Relaxed structures: AgBiSTe

Films of AgBiSTe with (100) faces were cut to different thicknesses. Each has the bulk's composition, and bare surfaces. Indices refer to the conventional cell of the ordered crystal (P4/nmm). The in-plane lattice was held at the bulk's, and all atoms relaxed.

AgBiSTe (P4/nmm), relaxed in PBEsol:
{"group": "P4/nmm", "origin": 2, "cell": {"a": 4.575, "c": 9.325}, "sites": [["Ag", "2a", 0.25, 0.75, 0], ["Bi", "2c", 0.25, 0.25, 0.6597], ["S", "2b", 0.25, 0.75, 0.5], ["Te", "2c", 0.25, 0.25, 0.1853]]}

The (100) surface of AgBiSTe (P4/nmm), 4.7 Å film, relaxed in r2SCAN:
8
Lattice="4.6131 0 0 0 9.7179 0 0 0 15.3384" pbc="T T F"
S 2.307 5.032 6.165
Te 0 1.777 6.3
Ag 2.307 0.362 7.071
Bi 0 6.359 7.3
Bi 2.307 3.359 8.038
Ag 0 9.356 8.268
Te 2.307 7.941 9.038
S 0 4.686 9.173

The (100) surface of AgBiSTe (P4/nmm), 4.7 Å film, relaxed in PBEsol:
8
Lattice="4.5756 0 0 0 9.3252 0 0 0 15.3384" pbc="T T F"
S 2.288 4.808 6.151
Te 0 1.705 6.268
Ag 2.288 0.358 7.067
Bi 0 6.124 7.252
Bi 2.288 3.201 8.086
Ag 0 8.967 8.271
Te 2.288 7.62 9.071
S 0 4.517 9.187

The (100) surface of AgBiSTe (P4/nmm), 7.0 Å film, relaxed in r2SCAN:
12
Lattice="4.6131 0 0 0 9.7179 0 0 0 17.6768" pbc="T T F"
S 2.307 4.778 6.227
Te 0 1.842 6.571
Bi 0 6.171 6.726
Ag 2.307 0.444 7.22
Ag 0 0.014 8.838
Bi 2.307 3.172 8.838
S 0 4.73 8.838
Te 2.307 7.791 8.838
Ag 2.307 0.444 10.457
Bi 0 6.171 10.951
Te 0 1.842 11.106
S 2.307 4.778 11.45

The (100) surface of AgBiSTe (P4/nmm), 7.0 Å film, relaxed in PBEsol:
12
Lattice="4.5756 0 0 0 9.3252 0 0 0 17.6768" pbc="T T F"
S 2.288 4.542 6.248
Te 0 1.789 6.54
Bi 0 5.959 6.729
Ag 2.288 0.413 7.199
Ag 0 0.075 8.838
Bi 2.288 3.021 8.838
S 0 4.515 8.838
Te 2.288 7.455 8.838
Ag 2.288 0.413 10.478
Bi 0 5.959 10.948
Te 0 1.789 11.136
S 2.288 4.542 11.429

The (100) surface of AgBiSTe (P4/nmm), 9.4 Å film, relaxed in r2SCAN:
16
Lattice="4.6131 0 0 0 9.7179 0 0 0 20.0152" pbc="T T F"
S 2.307 5.776 5.891
Te 0 2.416 6.167
Ag 2.307 1.056 7.007
Bi 0 7.156 6.968
Bi 2.307 4.117 7.815
Ag 0 0.92 8.59
Te 2.307 8.555 8.656
S 0 5.462 8.837
S 2.307 4.256 11.178
Te 0 1.163 11.36
Ag 2.307 8.798 11.426
Bi 0 5.601 12.2
Bi 2.307 2.562 13.048
Ag 0 8.662 13.008
Te 2.307 7.301 13.848
S 0 3.942 14.124

The (100) surface of AgBiSTe (P4/nmm), 9.4 Å film, relaxed in PBEsol:
16
Lattice="4.5756 0 0 0 9.3252 0 0 0 20.0152" pbc="T T F"
S 2.288 5.443 5.941
Te 0 2.215 6.139
Ag 2.288 0.91 6.989
Bi 0 6.81 6.977
Bi 2.288 3.811 7.909
Ag 0 0.641 8.509
Te 2.288 8.112 8.78
S 0 5.148 8.884
S 2.288 4.177 11.131
Te 0 1.213 11.236
Ag 2.288 8.684 11.506
Bi 0 5.514 12.106
Bi 2.288 2.515 13.038
Ag 0 8.416 13.026
Te 2.288 7.111 13.876
S 0 3.882 14.075

The (100) surface of AgBiSTe (P4/nmm), 11.7 Å film, relaxed in r2SCAN:
20
Lattice="4.6131 0 0 0 9.7179 0 0 0 22.3536" pbc="T T F"
S 2.307 5.096 5.968
Te 0 1.626 6.274
Bi 0 6.543 6.923
Ag 2.307 0.264 7.157
Bi 2.307 3.348 7.88
S 0 4.721 8.672
Ag 0 0.221 8.854
Te 2.307 7.823 8.857
Ag 2.307 0.116 11.177
Te 0 1.684 11.177
S 2.307 4.412 11.177
Bi 0 5.833 11.177
Ag 0 0.221 13.5
Te 2.307 7.823 13.496
S 0 4.721 13.682
Bi 2.307 3.348 14.474
Ag 2.307 0.264 15.197
Bi 0 6.543 15.43
Te 0 1.626 16.08
S 2.307 5.096 16.386

The (100) surface of AgBiSTe (P4/nmm), 11.7 Å film, relaxed in PBEsol:
20
Lattice="4.5756 0 0 0 9.3252 0 0 0 22.3536" pbc="T T F"
S 2.288 4.814 6.147
Te 0 1.537 6.406
Bi 0 6.257 6.951
Ag 2.288 0.241 7.246
Bi 2.288 3.139 8.212
S 0 4.527 8.786
Ag 0 0.157 8.968
Te 2.288 7.496 9.022
Ag 2.288 0.178 11.177
Te 0 1.798 11.177
S 2.288 4.324 11.177
Bi 0 5.814 11.177
Te 2.288 7.496 13.332
Ag 0 0.157 13.386
S 0 4.527 13.567
Bi 2.288 3.139 14.142
Ag 2.288 0.241 15.108
Bi 0 6.257 15.403
Te 0 1.537 15.948
S 2.288 4.814 16.207
